Relaxed structures: Cd2Hg2ZnTe5

In Cd2Hg2ZnTe5, every Te atom was replaced by S or Se. Each began in the structure of Cd2Hg2ZnTe5, and the atoms and the lattice relaxed within its symmetry.

Cd2Hg2ZnTe5 (R3m), relaxed in LDA (VASP):
{"group": "R3m", "cell": {"a": 4.494, "c": 55.061}, "sites": [["Cd", "3a", 0, 0, 0.399], ["Cd", "3a", 0, 0, 0.9975], ["Hg", "3a", 0, 0, 0.2021], ["Hg", "3a", 0, 0, 0.8004], ["Te", "3a", 0, 0, 0.1517], ["Te", "3a", 0, 0, 0.3486], ["Te", "3a", 0, 0, 0.5533], ["Te", "3a", 0, 0, 0.7498], ["Te", "3a", 0, 0, 0.947], ["Zn", "3a", 0, 0, 0.6006]]}

Cd2Hg2ZnTe5 (R3m), relaxed in r2SCAN+D3(BJ)-ATM+SOC (our DFT code):
{"group": "R3m", "cell": {"a": 4.55, "c": 55.82}, "sites": [["Cd", "3a", 0, 0, 0.0026], ["Cd", "3a", 0, 0, 0.6008], ["Hg", "3a", 0, 0, 0.1993], ["Hg", "3a", 0, 0, 0.798], ["Te", "3a", 0, 0, 0.0531], ["Te", "3a", 0, 0, 0.2497], ["Te", "3a", 0, 0, 0.4471], ["Te", "3a", 0, 0, 0.6513], ["Te", "3a", 0, 0, 0.8483], ["Zn", "3a", 0, 0, 0.3998]]}

Cd2Hg2ZnTe5 (R3m), relaxed in HSEsol (our DFT code):
{"group": "R3m", "cell": {"a": 4.523, "c": 55.441}, "sites": [["Cd", "3a", 0, 0, 0.0024], ["Cd", "3a", 0, 0, 0.6008], ["Hg", "3a", 0, 0, 0.1994], ["Hg", "3a", 0, 0, 0.7981], ["Te", "3a", 0, 0, 0.0529], ["Te", "3a", 0, 0, 0.2498], ["Te", "3a", 0, 0, 0.4472], ["Te", "3a", 0, 0, 0.6513], ["Te", "3a", 0, 0, 0.8484], ["Zn", "3a", 0, 0, 0.3998]]}

Cd2Hg2ZnS5 (R3m), relaxed in r2SCAN+D3(BJ)-ATM+SOC (our DFT code):
{"group": "R3m", "cell": {"a": 4.069, "c": 50.253}, "sites": [["Cd", "3a", 0, 0, 0.3986], ["Cd", "3a", 0, 0, 0.9968], ["Hg", "3a", 0, 0, 0.2025], ["Hg", "3a", 0, 0, 0.8002], ["S", "3a", 0, 0, 0.1523], ["S", "3a", 0, 0, 0.3484], ["S", "3a", 0, 0, 0.5543], ["S", "3a", 0, 0, 0.7499], ["S", "3a", 0, 0, 0.9464], ["Zn", "3a", 0, 0, 0.6004]]}

Cd2Hg2ZnSe5 (R3m), relaxed in LDA (VASP):
{"group": "R3m", "cell": {"a": 4.21, "c": 51.807}, "sites": [["Cd", "3a", 0, 0, 0.3985], ["Cd", "3a", 0, 0, 0.9971], ["Hg", "3a", 0, 0, 0.2025], ["Hg", "3a", 0, 0, 0.8], ["Se", "3a", 0, 0, 0.1521], ["Se", "3a", 0, 0, 0.3483], ["Se", "3a", 0, 0, 0.5543], ["Se", "3a", 0, 0, 0.7495], ["Se", "3a", 0, 0, 0.9467], ["Zn", "3a", 0, 0, 0.6009]]}

Cd2Hg2ZnSe5 (R3m), relaxed in r2SCAN+D3(BJ)-ATM+SOC (our DFT code):
{"group": "R3m", "cell": {"a": 4.255, "c": 52.386}, "sites": [["Cd", "3a", 0, 0, 0.0029], ["Cd", "3a", 0, 0, 0.6012], ["Hg", "3a", 0, 0, 0.1997], ["Hg", "3a", 0, 0, 0.7976], ["Se", "3a", 0, 0, 0.0534], ["Se", "3a", 0, 0, 0.2501], ["Se", "3a", 0, 0, 0.4461], ["Se", "3a", 0, 0, 0.6516], ["Se", "3a", 0, 0, 0.8479], ["Zn", "3a", 0, 0, 0.3995]]}

Cd2Hg2ZnSe5 (R3m), relaxed in HSEsol (our DFT code):
{"group": "R3m", "cell": {"a": 4.236, "c": 52.038}, "sites": [["Cd", "3a", 0, 0, 0.0027], ["Cd", "3a", 0, 0, 0.6012], ["Hg", "3a", 0, 0, 0.1997], ["Hg", "3a", 0, 0, 0.7976], ["Se", "3a", 0, 0, 0.0532], ["Se", "3a", 0, 0, 0.2502], ["Se", "3a", 0, 0, 0.4463], ["Se", "3a", 0, 0, 0.6515], ["Se", "3a", 0, 0, 0.8481], ["Zn", "3a", 0, 0, 0.3995]]}
